Relaxed structures from a DFT study of K on Al's site in AlN (P63mc)

They can include metastable forms and reference structures, such as a clean host or a free molecule. Learned potentials proposed many of the starting structures, and made any amorphous part.

A periodic cell (Al31KN32, charge -1, net moment 1 μB), relaxed in HSE06:
64
Lattice="7.7677 2.6908 -4.9791 -1.5535 8.0724 -4.9791 7.7677 2.6908 4.9791" pbc="T T T"
N 4.653 9.892 -8.062
N 7.765 9.884 -8.052
Al 3.118 8.976 -7.471
Al 6.196 8.987 -7.458
N 0.428 8.721 -5.773
N 7.744 6.614 -5.698
N 4.656 6.28 -5.556
N 3.154 8.955 -5.575
N 6.184 9.037 -5.573
N 9.355 9.006 -5.565
N 10.859 11.611 -5.565
Al 3.117 7.169 -4.977
Al 6.21 7.224 -4.996
Al 9.283 7.219 -4.996
Al 7.775 9.827 -4.973
Al 10.874 9.866 -4.964
Al 12.371 12.566 -4.996
K 7.916 4.398 -4.905
Al 4.66 9.877 -4.95
N 1.569 4.506 -3.086
N 4.651 4.49 -3.075
N 10.858 4.478 -3.074
N 3.096 7.18 -3.086
N 6.204 7.179 -3.075
N 9.294 7.169 -3.083
N 12.369 7.207 -3.093
N 4.649 9.841 -3.086
N 7.762 9.818 -3.095
N 10.862 9.873 -3.066
N 13.923 9.9 -3.093
Al 3.096 3.6 -2.488
N 7.761 4.487 -2.489
Al 1.557 6.277 -2.47
Al 4.654 6.281 -2.502
Al 10.849 6.285 -2.479
Al 3.11 8.965 -2.47
Al 6.197 8.971 -2.489
Al 9.321 8.955 -2.492
Al 12.415 8.976 -2.471
Al 6.172 3.586 -2.397
Al 9.341 3.577 -2.353
Al 7.748 6.314 -2.397
N 13.679 6.129 -0.719
N 3.07 3.582 -0.585
N 4.646 6.286 -0.603
N 10.8 6.269 -0.593
N 9.356 8.934 -0.595
N 6.2 9.002 -0.586
N 6.112 3.57 -0.504
N 9.381 3.552 -0.471
N 7.731 6.374 -0.504
Al 7.743 4.498 -0.172
Al 3.222 1.816 0.017
Al 4.609 4.509 0.019
Al 10.911 4.496 0.006
Al 6.166 7.207 0.019
Al 9.31 7.169 0.029
Al 12.383 7.153 -0.018
Al 7.805 9.755 0.018
N 7.754 4.492 1.892
N 10.912 4.512 1.884
Al 9.341 3.575 2.312
Al 6.165 3.586 2.466
Al 7.744 6.321 2.467

A periodic cell (Al31KN32, net moment 2 μB), relaxed in HSE06:
64
Lattice="7.7677 2.6908 -4.9791 -1.5535 8.0724 -4.9791 7.7677 2.6908 4.9791" pbc="T T T"
N 4.653 9.882 -8.056
N 7.768 9.874 -8.046
Al 3.119 8.969 -7.471
Al 6.194 8.991 -7.473
N 7.753 6.726 -5.734
N 0.404 8.734 -5.744
N 4.662 6.265 -5.556
N 3.159 8.945 -5.575
N 6.202 9.011 -5.58
N 9.342 8.992 -5.574
N 10.859 11.605 -5.565
K 7.9 4.55 -5.014
Al 3.11 7.161 -4.977
Al 7.776 9.837 -4.973
Al 4.664 9.871 -4.957
Al 10.877 9.865 -4.961
Al 12.378 12.559 -4.985
Al 9.378 7.248 -4.947
Al 6.128 7.253 -4.949
N 1.572 4.504 -3.087
N 4.652 4.48 -3.067
N 10.87 4.471 -3.064
N 3.106 7.173 -3.087
N 6.211 7.168 -3.066
N 9.296 7.158 -3.073
N 12.376 7.196 -3.094
N 4.66 9.833 -3.091
N 7.764 9.818 -3.096
N 10.859 9.861 -3.064
N 13.926 9.896 -3.094
N 7.768 4.486 -2.604
Al 3.104 3.585 -2.492
Al 1.565 6.283 -2.486
Al 4.651 6.266 -2.493
Al 10.861 6.271 -2.469
Al 3.118 8.957 -2.468
Al 6.205 8.97 -2.479
Al 9.317 8.955 -2.482
Al 12.412 8.965 -2.477
Al 6.193 3.585 -2.419
Al 9.331 3.579 -2.377
Al 7.752 6.291 -2.383
N 13.699 6.128 -0.703
N 3.075 3.566 -0.583
N 4.641 6.273 -0.597
N 10.807 6.265 -0.588
N 9.346 8.935 -0.591
N 6.202 8.991 -0.581
N 6.142 3.567 -0.514
N 9.364 3.555 -0.481
N 7.733 6.346 -0.486
Al 7.748 4.484 -0.114
Al 3.231 1.8 0.035
Al 4.629 4.496 0.015
Al 10.91 4.487 0.002
Al 12.383 7.137 -0.003
Al 6.158 7.2 0.008
Al 9.321 7.168 0.017
Al 7.794 9.759 0.029
N 7.761 4.488 1.924
N 10.911 4.501 1.883
Al 9.355 3.565 2.329
Al 7.747 6.325 2.345
Al 6.158 3.566 2.472

A periodic cell (Al31KN32, charge +2), relaxed in HSE06:
64
Lattice="7.7677 2.6908 -4.9791 -1.5535 8.0724 -4.9791 7.7677 2.6908 4.9791" pbc="T T T"
N 4.669 9.879 -8.054
N 7.78 9.866 -8.047
Al 6.218 8.975 -7.466
N 7.765 6.693 -5.708
N 4.677 6.267 -5.559
N 3.163 8.956 -5.578
N 6.215 9.004 -5.579
N 9.348 8.992 -5.58
N 10.867 11.623 -5.58
K 7.783 4.473 -4.982
Al 3.112 7.17 -4.982
Al 9.394 7.245 -4.951
Al 7.783 9.834 -4.974
Al 4.678 9.857 -4.968
Al 10.882 9.86 -4.967
Al 12.403 12.457 -4.951
Al 4.553 4.506 -4.947
Al 6.14 7.255 -4.947
N 1.58 4.489 -3.096
N 4.667 4.479 -3.065
N 10.88 4.471 -3.068
N 3.117 7.167 -3.092
N 6.221 7.17 -3.065
N 9.311 7.159 -3.075
N 12.393 7.189 -3.099
N 4.668 9.839 -3.096
N 7.775 9.828 -3.099
N 10.877 9.864 -3.074
N 13.95 9.887 -3.099
N 7.775 4.478 -2.621
Al 3.102 3.575 -2.485
Al 1.582 6.268 -2.492
Al 4.66 6.277 -2.485
Al 10.869 6.27 -2.487
Al 3.129 8.946 -2.492
Al 6.22 8.978 -2.484
Al 9.334 8.965 -2.49
Al 12.426 8.968 -2.486
Al 10.883 11.649 -2.49
Al 6.14 3.544 -2.388
Al 9.407 3.537 -2.384
Al 7.766 6.36 -2.388
N 1.935 0.674 -0.732
N 13.619 6.071 -0.729
N 3.098 3.572 -0.585
N 4.655 6.28 -0.597
N 10.843 6.258 -0.601
N 9.358 8.925 -0.6
N 6.221 8.981 -0.584
N 6.195 3.588 -0.507
N 9.34 3.575 -0.504
N 7.757 6.291 -0.508
Al 3.229 1.807 0.03
Al 4.636 4.508 0.006
Al 7.771 4.481 0.023
Al 10.909 4.485 0.005
Al 6.18 7.181 0.006
Al 9.336 7.162 0.011
Al 7.816 9.751 0.031
N 10.91 4.494 1.88
N 7.77 4.483 1.984
Al 6.163 3.564 2.381
Al 9.376 3.554 2.377
Al 7.761 6.333 2.38

A periodic cell (Al31KN32, charge +1, net moment 1 μB), relaxed in HSE06:
64
Lattice="7.7677 2.6908 -4.9791 -1.5535 8.0724 -4.9791 7.7677 2.6908 4.9791" pbc="T T T"
N 4.66 9.889 -8.048
N 7.776 9.871 -8.04
Al 3.115 8.971 -7.463
Al 6.209 8.99 -7.462
N 7.754 6.704 -5.726
N 4.673 6.27 -5.554
N 3.151 8.953 -5.572
N 6.207 9.007 -5.573
N 9.344 8.989 -5.572
N 10.868 11.628 -5.572
K 7.778 4.477 -5.059
Al 3.109 7.173 -4.975
Al 7.78 9.841 -4.971
Al 4.665 9.862 -4.966
Al 10.873 9.866 -4.962
Al 4.55 4.506 -4.935
Al 9.378 7.244 -4.941
Al 6.139 7.258 -4.935
Al 12.396 12.472 -4.942
N 1.579 4.501 -3.092
N 4.661 4.482 -3.056
N 10.874 4.473 -3.06
N 3.114 7.17 -3.087
N 6.215 7.174 -3.056
N 9.301 7.164 -3.068
N 12.376 7.197 -3.095
N 4.658 9.834 -3.092
N 7.768 9.824 -3.093
N 10.867 9.87 -3.066
N 13.937 9.899 -3.095
N 7.768 4.484 -2.645
Al 3.102 3.584 -2.48
Al 1.573 6.281 -2.484
Al 4.659 6.278 -2.48
Al 10.853 6.271 -2.483
Al 3.113 8.949 -2.484
Al 6.213 8.974 -2.48
Al 9.323 8.96 -2.485
Al 12.419 8.974 -2.483
Al 6.205 3.591 -2.393
Al 9.329 3.582 -2.388
Al 7.759 6.284 -2.394
N 1.936 0.675 -0.751
N 13.605 6.076 -0.747
N 3.08 3.572 -0.578
N 4.646 6.286 -0.591
N 10.837 6.264 -0.595
N 9.356 8.938 -0.593
N 6.213 8.999 -0.578
N 6.15 3.573 -0.491
N 9.365 3.561 -0.486
N 7.748 6.34 -0.491
Al 7.76 4.488 -0.099
Al 3.217 1.807 0.041
Al 4.624 4.508 0.008
Al 10.902 4.485 0.008
Al 6.175 7.194 0.008
Al 9.326 7.172 0.013
Al 7.811 9.763 0.041
N 7.761 4.487 1.935
N 10.91 4.504 1.886
Al 6.161 3.571 2.346
Al 9.364 3.562 2.342
Al 7.755 6.332 2.348

A periodic cell (Al31KN32, charge -1, net moment 1 μB), relaxed in DD-RSH-CAM:
64
Lattice="7.7677 2.6908 -4.9791 -1.5535 8.0724 -4.9791 7.7677 2.6908 4.9791" pbc="T T T"
N 4.653 9.885 -8.066
N 7.774 9.865 -8.054
Al 3.108 8.976 -7.461
Al 6.202 8.999 -7.484
N 7.756 6.77 -5.767
N 4.67 6.271 -5.562
N 3.177 8.957 -5.571
N 6.207 9.03 -5.585
N 9.35 8.997 -5.578
N 10.862 11.603 -5.57
Al 3.101 7.174 -4.99
Al 6.132 7.278 -4.965
Al 9.384 7.251 -4.961
Al 4.66 9.876 -4.96
Al 7.784 9.855 -4.966
Al 10.882 9.868 -4.968
Al 12.385 12.556 -5.001
K 7.75 4.644 -4.949
N 1.579 4.504 -3.092
N 4.658 4.483 -3.079
N 10.877 4.472 -3.079
N 3.112 7.177 -3.093
N 6.218 7.168 -3.079
N 9.298 7.16 -3.082
N 12.376 7.201 -3.098
N 4.666 9.829 -3.097
N 7.765 9.82 -3.099
N 10.863 9.867 -3.07
N 13.928 9.899 -3.1
Al 3.106 3.581 -2.492
N 7.766 4.484 -2.536
Al 1.565 6.287 -2.497
Al 4.655 6.269 -2.501
Al 10.864 6.26 -2.484
Al 3.114 8.967 -2.479
Al 6.213 8.978 -2.478
Al 9.316 8.967 -2.473
Al 12.415 8.969 -2.484
Al 6.189 3.579 -2.406
Al 9.341 3.573 -2.404
Al 7.76 6.297 -2.372
N 1.853 0.718 -0.725
N 13.66 6.108 -0.731
N 3.085 3.576 -0.588
N 4.651 6.276 -0.604
N 10.797 6.26 -0.6
N 9.357 8.919 -0.591
N 6.208 8.986 -0.589
N 6.137 3.568 -0.513
N 9.38 3.552 -0.511
N 7.738 6.353 -0.485
Al 7.761 4.477 -0.146
Al 3.149 1.743 -0.02
Al 4.628 4.492 0.014
Al 10.902 4.48 0.006
Al 12.367 7.132 -0.019
Al 6.169 7.213 0.005
Al 9.322 7.178 0.017
Al 7.811 9.852 -0.018
N 7.76 4.488 1.901
N 10.906 4.505 1.879
Al 7.753 6.316 2.323
Al 6.169 3.567 2.46
Al 9.356 3.564 2.462

A periodic cell (Al31KN32, charge -2), relaxed in DD-RSH-CAM:
64
Lattice="7.7677 2.6908 -4.9791 -1.5535 8.0724 -4.9791 7.7677 2.6908 4.9791" pbc="T T T"
N 4.662 9.888 -8.066
N 7.776 9.873 -8.057
Al 3.112 8.977 -7.456
Al 6.213 8.984 -7.466
N 7.751 6.664 -5.729
N 4.666 6.275 -5.557
N 3.183 8.959 -5.568
N 9.371 9.004 -5.568
N 6.192 9.052 -5.579
N 10.869 11.597 -5.57
Al 3.111 7.173 -4.989
Al 6.218 7.244 -5.011
Al 9.296 7.215 -5.007
Al 7.79 9.832 -4.968
Al 10.885 9.859 -4.966
Al 12.38 12.557 -5.007
K 7.774 4.479 -4.853
Al 4.663 9.874 -4.948
N 1.588 4.497 -3.089
N 4.666 4.486 -3.086
N 10.874 4.472 -3.08
N 3.103 7.174 -3.091
N 6.216 7.167 -3.083
N 9.301 7.162 -3.087
N 12.372 7.21 -3.101
N 4.665 9.831 -3.088
N 7.766 9.814 -3.1
N 10.864 9.872 -3.066
N 13.923 9.895 -3.099
Al 3.108 3.586 -2.486
Al 1.559 6.27 -2.477
Al 4.659 6.278 -2.508
Al 10.859 6.27 -2.488
Al 3.117 8.965 -2.479
Al 6.214 8.967 -2.488
Al 9.317 8.96 -2.475
Al 12.417 8.974 -2.473
Al 6.178 3.575 -2.381
Al 9.354 3.569 -2.374
N 7.766 4.482 -2.432
Al 7.761 6.312 -2.38
N 1.9 0.694 -0.76
N 13.639 6.097 -0.753
N 3.083 3.577 -0.588
N 4.66 6.279 -0.606
N 10.792 6.255 -0.6
N 9.367 8.908 -0.588
N 6.21 8.995 -0.589
N 9.4 3.54 -0.493
N 6.119 3.567 -0.498
N 7.737 6.371 -0.497
Al 7.764 4.487 -0.177
Al 3.155 1.75 -0.031
Al 4.61 4.495 0.015
Al 10.914 4.479 0.008
Al 12.371 7.137 -0.034
Al 6.179 7.213 0.017
Al 9.315 7.168 0.03
Al 7.829 9.845 -0.029
N 7.762 4.489 1.877
N 10.918 4.511 1.875
Al 9.353 3.569 2.441
Al 6.176 3.581 2.451
Al 7.755 6.317 2.453

A periodic cell (Al31KN32, charge -1, net moment 1 μB), relaxed in DD-RSH-CAM:
64
Lattice="7.7677 2.6908 -4.9791 -1.5535 8.0724 -4.9791 7.7677 2.6908 4.9791" pbc="T T T"
N 4.652 9.892 -8.062
N 7.765 9.885 -8.052
Al 3.119 8.975 -7.471
Al 6.194 8.988 -7.458
N 0.427 8.722 -5.771
N 7.746 6.622 -5.699
N 4.657 6.279 -5.557
N 3.153 8.954 -5.574
N 6.184 9.039 -5.573
N 9.355 9.008 -5.566
N 10.857 11.61 -5.566
Al 3.119 7.168 -4.977
Al 6.211 7.226 -4.998
Al 9.283 7.222 -4.998
Al 7.775 9.829 -4.972
Al 4.66 9.876 -4.951
Al 10.874 9.866 -4.965
Al 12.368 12.564 -4.998
K 7.912 4.4 -4.906
N 1.571 4.507 -3.087
N 4.652 4.49 -3.075
N 10.858 4.478 -3.074
N 3.098 7.179 -3.086
N 6.205 7.179 -3.075
N 9.293 7.169 -3.083
N 12.368 7.207 -3.094
N 4.649 9.839 -3.087
N 7.763 9.819 -3.094
N 10.862 9.873 -3.067
N 13.923 9.901 -3.093
Al -0.023 3.634 -2.511
Al 3.097 3.599 -2.489
N 7.761 4.487 -2.486
Al 1.559 6.277 -2.47
Al 4.656 6.281 -2.501
Al 10.848 6.286 -2.478
Al 3.11 8.963 -2.471
Al 6.198 8.971 -2.49
Al 9.322 8.955 -2.491
Al 12.415 8.976 -2.472
Al 6.174 3.587 -2.395
Al 9.339 3.578 -2.352
Al 7.748 6.311 -2.394
N 13.673 6.124 -0.721
N 3.071 3.583 -0.586
N 4.646 6.286 -0.601
N 10.799 6.268 -0.593
N 9.356 8.935 -0.595
N 6.2 9.002 -0.586
N 6.113 3.569 -0.504
N 9.38 3.552 -0.472
N 7.732 6.374 -0.504
Al 7.742 4.498 -0.172
Al 3.225 1.817 0.017
Al 4.611 4.508 0.019
Al 10.909 4.494 0.007
Al 6.168 7.205 0.02
Al 9.311 7.17 0.029
Al 12.383 7.151 -0.02
Al 7.806 9.751 0.018
N 7.753 4.493 1.897
N 10.912 4.511 1.884
Al 9.341 3.575 2.31
Al 6.162 3.584 2.468

A periodic cell (Al31KN32, net moment 2 μB), relaxed in DD-RSH-CAM:
64
Lattice="7.7677 2.6908 -4.9791 -1.5535 8.0724 -4.9791 7.7677 2.6908 4.9791" pbc="T T T"
N 4.653 9.881 -8.057
N 7.767 9.869 -8.044
Al 3.118 8.972 -7.47
Al 6.191 8.988 -7.47
N 7.75 6.731 -5.741
N 0.399 8.728 -5.744
N 4.661 6.269 -5.557
N 3.158 8.949 -5.572
N 6.202 9.011 -5.576
N 9.344 8.993 -5.573
N 10.861 11.609 -5.566
K 7.906 4.555 -5.008
Al 3.11 7.163 -4.976
Al 7.777 9.839 -4.971
Al 4.665 9.873 -4.958
Al 10.877 9.868 -4.962
Al 12.379 12.56 -4.987
Al 6.128 7.254 -4.95
Al 9.376 7.252 -4.949
N 1.573 4.503 -3.089
N 4.651 4.482 -3.067
N 10.866 4.469 -3.068
N 3.106 7.175 -3.086
N 6.21 7.169 -3.066
N 9.298 7.158 -3.074
N 12.377 7.194 -3.093
N 4.659 9.832 -3.092
N 7.765 9.816 -3.096
N 10.86 9.864 -3.065
N 13.928 9.894 -3.096
N 7.765 4.484 -2.591
Al 3.105 3.584 -2.493
Al 1.568 6.282 -2.485
Al 4.651 6.267 -2.492
Al 10.861 6.268 -2.472
Al 3.115 8.959 -2.47
Al 6.205 8.971 -2.478
Al 9.319 8.955 -2.482
Al 12.412 8.965 -2.478
Al 6.191 3.584 -2.417
Al 9.327 3.577 -2.375
Al 7.752 6.289 -2.381
N 13.702 6.131 -0.701
N 3.074 3.568 -0.582
N 4.643 6.275 -0.596
N 10.808 6.265 -0.592
N 9.349 8.935 -0.592
N 6.204 8.99 -0.583
N 6.139 3.567 -0.515
N 9.367 3.556 -0.483
N 7.737 6.345 -0.486
Al 7.747 4.481 -0.117
Al 3.225 1.797 0.03
Al 4.631 4.497 0.017
Al 10.909 4.488 0.001
Al 12.384 7.138 -0.004
Al 6.161 7.201 0.008
Al 9.323 7.17 0.017
Al 7.797 9.754 0.03
N 7.761 4.486 1.924
N 10.906 4.499 1.881
Al 9.354 3.56 2.331
Al 7.748 6.323 2.338
Al 6.158 3.564 2.477

A periodic cell (Al31KN32, charge +2), relaxed in DD-RSH-CAM:
64
Lattice="7.7677 2.6908 -4.9791 -1.5535 8.0724 -4.9791 7.7677 2.6908 4.9791" pbc="T T T"
N 4.67 9.88 -8.056
N 7.78 9.867 -8.048
Al 6.217 8.976 -7.464
N 7.765 6.693 -5.708
N 4.678 6.266 -5.559
N 3.164 8.956 -5.577
N 6.216 9.006 -5.578
N 9.346 8.993 -5.579
N 10.866 11.623 -5.579
K 7.782 4.474 -4.989
Al 3.113 7.17 -4.982
Al 9.396 7.25 -4.952
Al 7.783 9.837 -4.972
Al 4.679 9.858 -4.968
Al 10.88 9.861 -4.968
Al 12.4 12.453 -4.952
Al 4.548 4.505 -4.948
Al 6.138 7.259 -4.948
N 1.58 4.489 -3.096
N 4.668 4.479 -3.066
N 10.88 4.471 -3.07
N 3.118 7.167 -3.092
N 6.221 7.17 -3.066
N 9.311 7.158 -3.077
N 12.393 7.188 -3.098
N 4.667 9.839 -3.096
N 7.776 9.828 -3.097
N 10.877 9.864 -3.075
N 13.95 9.888 -3.098
N 7.774 4.478 -2.632
Al 3.102 3.575 -2.485
Al 1.583 6.269 -2.49
Al 4.66 6.277 -2.483
Al 10.868 6.27 -2.485
Al 3.129 8.944 -2.49
Al 6.22 8.978 -2.485
Al 9.335 8.964 -2.489
Al 12.426 8.968 -2.486
Al 10.884 11.648 -2.489
Al 6.137 3.542 -2.385
Al 9.41 3.535 -2.381
Al 7.766 6.364 -2.385
N 1.934 0.675 -0.731
N 13.62 6.071 -0.73
N 3.099 3.573 -0.584
N 4.654 6.28 -0.596
N 10.842 6.256 -0.599
N 9.359 8.923 -0.599
N 6.221 8.98 -0.583
N 6.197 3.588 -0.509
N 9.338 3.576 -0.505
N 7.757 6.29 -0.509
Al 3.234 1.807 0.03
Al 4.639 4.507 0.008
Al 7.771 4.481 0.025
Al 10.907 4.483 0.007
Al 6.182 7.179 0.008
Al 9.336 7.16 0.011
Al 7.818 9.747 0.03
N 10.91 4.493 1.881
N 7.769 4.483 1.985
Al 6.163 3.563 2.377
Al 9.377 3.553 2.374
Al 7.762 6.335 2.377

A periodic cell (Al31KN32, charge +1, net moment 1 μB), relaxed in DD-RSH-CAM:
64
Lattice="7.7677 2.6908 -4.9791 -1.5535 8.0724 -4.9791 7.7677 2.6908 4.9791" pbc="T T T"
N 4.659 9.887 -8.05
N 7.776 9.87 -8.041
Al 3.114 8.971 -7.464
Al 6.208 8.99 -7.462
N 7.755 6.703 -5.725
N 4.672 6.271 -5.555
N 3.151 8.954 -5.572
N 6.206 9.008 -5.574
N 9.344 8.99 -5.572
N 10.867 11.628 -5.572
K 7.776 4.479 -5.053
Al 3.108 7.174 -4.975
Al 7.78 9.841 -4.971
Al 4.665 9.861 -4.967
Al 10.873 9.866 -4.964
Al 4.549 4.506 -4.938
Al 9.379 7.247 -4.944
Al 6.139 7.26 -4.938
Al 12.395 12.469 -4.944
N 1.577 4.501 -3.094
N 4.661 4.483 -3.059
N 10.875 4.475 -3.062
N 3.114 7.17 -3.087
N 6.215 7.174 -3.059
N 9.302 7.165 -3.071
N 12.378 7.195 -3.095
N 4.658 9.836 -3.094
N 7.767 9.826 -3.094
N 10.868 9.869 -3.068
N 13.939 9.899 -3.095
N 7.768 4.483 -2.635
Al 3.101 3.584 -2.481
Al 1.574 6.281 -2.484
Al 4.659 6.278 -2.481
Al 10.853 6.272 -2.483
Al 3.114 8.949 -2.484
Al 6.213 8.975 -2.481
Al 9.322 8.961 -2.484
Al 12.42 8.973 -2.485
Al 6.202 3.589 -2.39
Al 9.332 3.58 -2.386
Al 7.76 6.287 -2.39
N 1.933 0.676 -0.747
N 13.607 6.076 -0.745
N 3.082 3.573 -0.579
N 4.646 6.286 -0.592
N 10.836 6.264 -0.595
N 9.355 8.937 -0.593
N 6.213 8.997 -0.579
N 6.151 3.572 -0.49
N 9.364 3.561 -0.487
N 7.748 6.339 -0.49
Al 7.76 4.488 -0.097
Al 3.219 1.807 0.039
Al 4.625 4.508 0.009
Al 10.901 4.485 0.008
Al 6.175 7.193 0.009
Al 9.327 7.173 0.012
Al 7.811 9.761 0.039
N 7.763 4.486 1.939
N 10.908 4.503 1.885
Al 6.162 3.571 2.349
Al 9.365 3.561 2.346
Al 7.755 6.331 2.35
